Relaxed structures: NiAs2O4

One point defect at a time was put into NiAs2O4: O vacancy (next to 2 As and 1 Ni); As vacancy. The perfect cell has 28 atoms. Its lattice was held, and the atoms relaxed.

NiAs2O4 (P42/mbc), spin-polarized, relaxed in PBEsol (VASP):
{"group": "P4_2/mbc", "cell": {"a": 8.156, "c": 5.66}, "sites": [["As", "8h", 0.1698, 0.1814, 0], ["Ni", "4d", 0, 0.5, 0.25], ["O", "8g", 0.1794, 0.6794, 0.25], ["O", "8h", 0.1043, 0.3606, 0.5]]}

A neutral O vacancy (next to 2 As and 1 Ni) in NiAs2O4 (P42/mbc), 28-atom cell, spin-polarized, relaxed in PBEsol (VASP):
27
Lattice="0 0 5.6604 8.1563 0 0 0 8.1563 0" pbc="T T T"
O 1.224 3.183 0.041
As 6.797 6.631 0.011
O 5.03 0.947 0.069
As 1.568 1.441 0.107
As 2.722 5.612 0.072
Ni 3.632 0.446 1.415
O 6.658 2.639 1.396
Ni 0.041 4.037 1.415
O 1.439 5.576 1.434
O 5.619 6.615 1.415
As 2.638 2.51 2.723
O 4.861 1.18 2.835
As 6.622 1.356 2.758
O 0.895 2.855 2.79
As 5.604 5.437 2.819
O 3.131 7.204 2.762
O 7.351 5.126 2.864
As 1.42 6.764 2.887
O 2.64 1.438 4.245
O 6.752 2.51 4.242
Ni 0.083 3.995 4.245
O 1.569 5.482 4.249
O 5.558 6.676 4.245
Ni 4.086 8.149 4.245
As 5.47 2.658 5.603
O 7.109 4.883 5.627
O 2.898 7.373 5.656

A neutral As vacancy in NiAs2O4 (P42/mbc), 28-atom cell, spin-polarized, relaxed in PBEsol (VASP):
27
Lattice="0 0 5.6604 8.1563 0 0 0 8.1563 0" pbc="T T T"
O 5.192 0.853 0
As 5.411 2.606 0
O 0.936 3.443 0
O 7.102 4.975 0
As 2.639 5.444 0
As 6.827 6.757 0
O 3.136 7.137 0
Ni 4.022 0.037 1.418
O 6.64 2.682 1.416
Ni 0.031 4.13 1.391
O 1.406 5.635 1.415
O 5.649 6.696 1.439
O 2.564 1.301 1.455
O 4.972 1.085 2.83
As 6.717 1.455 2.83
As 2.571 2.382 2.83
O 0.803 3.051 2.83
O 7.337 5.084 2.83
As 5.565 5.464 2.83
As 1.526 6.879 2.83
O 3.29 6.974 2.83
Ni 4.022 0.037 4.242
O 2.564 1.301 4.205
O 6.64 2.682 4.244
O 1.406 5.635 4.245
O 5.649 6.696 4.221
Ni 0.031 4.13 4.269
